Relaxed structures: SnSiO4

Biaxial strain was applied to SnSiO4 in the (010) plane. Positive strain is tensile. Indices refer to the conventional cell of the ordered crystal (Cmmm). On the tetragonal axes of the simpler crystal in which Si and Sn aren't told apart, (010) is of the type {110}. The atoms and the rest of the lattice relaxed, so that the only stress is the imposed one.

SnSiO4 (Cmmm), +0.5% biaxial strain in the (010) plane, relaxed in PBEsol (VASP):
{"group": "Cmmm", "cell": {"a": 6.311, "b": 6.429, "c": 2.972}, "sites": [["O", "4g", 0.2193, 0.5, 0], ["O", "4j", 0, 0.1769, 0.5], ["Si", "2a", 0, 0, 0], ["Sn", "2c", 0, 0.5, 0.5]]}

SnSiO4 (Cmmm), +0.5% biaxial strain in the (010) plane, relaxed in PBE (GPAW):
{"group": "Cmmm", "cell": {"a": 6.36, "b": 6.497, "c": 2.993}, "sites": [["O", "4g", 0.2179, 0.5, 0], ["O", "4j", 0, 0.1772, 0.5], ["Si", "2a", 0, 0, 0], ["Sn", "2c", 0, 0.5, 0.5]]}

SnSiO4 (Cmmm), +0.5% biaxial strain in the (010) plane, relaxed in r2SCAN+rVV10 (VASP):
{"group": "Cmmm", "cell": {"a": 6.271, "b": 6.401, "c": 2.961}, "sites": [["O", "4g", 0.2195, 0.5, 0], ["O", "4j", 0, 0.1776, 0.5], ["Si", "2a", 0, 0, 0], ["Sn", "2c", 0, 0.5, 0.5]]}

SnSiO4 (Cmmm), +1% biaxial strain in the (010) plane, relaxed in PBEsol (VASP):
{"group": "Cmmm", "cell": {"a": 6.342, "b": 6.422, "c": 2.987}, "sites": [["O", "4g", 0.2192, 0.5, 0], ["O", "4j", 0, 0.1768, 0.5], ["Si", "2a", 0, 0, 0], ["Sn", "2c", 0, 0.5, 0.5]]}

SnSiO4 (Cmmm), +1% biaxial strain in the (010) plane, relaxed in r2SCAN+rVV10 (VASP):
{"group": "Cmmm", "cell": {"a": 6.302, "b": 6.393, "c": 2.976}, "sites": [["O", "4g", 0.2194, 0.5, 0], ["O", "4j", 0, 0.1775, 0.5], ["Si", "2a", 0, 0, 0], ["Sn", "2c", 0, 0.5, 0.5]]}

SnSiO4 (Cmmm), +1.5% biaxial strain in the (010) plane, relaxed in PBEsol (VASP):
{"group": "Cmmm", "cell": {"a": 6.374, "b": 6.415, "c": 3.001}, "sites": [["O", "4g", 0.2192, 0.5, 0], ["O", "4j", 0, 0.1767, 0.5], ["Si", "2a", 0, 0, 0], ["Sn", "2c", 0, 0.5, 0.5]]}

SnSiO4 (Cmmm), +1.5% biaxial strain in the (010) plane, relaxed in PBE (GPAW):
{"group": "Cmmm", "cell": {"a": 6.424, "b": 6.484, "c": 3.023}, "sites": [["O", "4g", 0.2178, 0.5, 0], ["O", "4j", 0, 0.177, 0.5], ["Si", "2a", 0, 0, 0], ["Sn", "2c", 0, 0.5, 0.5]]}

SnSiO4 (Cmmm), +1.5% biaxial strain in the (010) plane, relaxed in r2SCAN+rVV10 (VASP):
{"group": "Cmmm", "cell": {"a": 6.333, "b": 6.386, "c": 2.991}, "sites": [["O", "4g", 0.2193, 0.5, 0], ["O", "4j", 0, 0.1775, 0.5], ["Si", "2a", 0, 0, 0], ["Sn", "2c", 0, 0.5, 0.5]]}

SnSiO4 (Cmmm), +1.5% biaxial strain in the (010) plane, other dimensions held, relaxed in PBEsol (VASP):
{"group": "Cmmm", "cell": {"a": 6.374, "b": 6.436, "c": 3.001}, "sites": [["O", "4g", 0.219, 0.5, 0], ["O", "4j", 0, 0.1766, 0.5], ["Si", "2a", 0, 0, 0], ["Sn", "2c", 0, 0.5, 0.5]]}

SnSiO4 (Cmmm), +1.5% biaxial strain in the (010) plane, other dimensions held, relaxed in PBE (GPAW):
{"group": "Cmmm", "cell": {"a": 6.424, "b": 6.505, "c": 3.023}, "sites": [["O", "4g", 0.2176, 0.5, 0], ["O", "4j", 0, 0.1769, 0.5], ["Si", "2a", 0, 0, 0], ["Sn", "2c", 0, 0.5, 0.5]]}

SnSiO4 (Cmmm), +1.5% biaxial strain in the (010) plane, other dimensions held, relaxed in r2SCAN+rVV10 (VASP):
{"group": "Cmmm", "cell": {"a": 6.333, "b": 6.406, "c": 2.991}, "sites": [["O", "4g", 0.2192, 0.5, 0], ["O", "4j", 0, 0.1774, 0.5], ["Si", "2a", 0, 0, 0], ["Sn", "2c", 0, 0.5, 0.5]]}
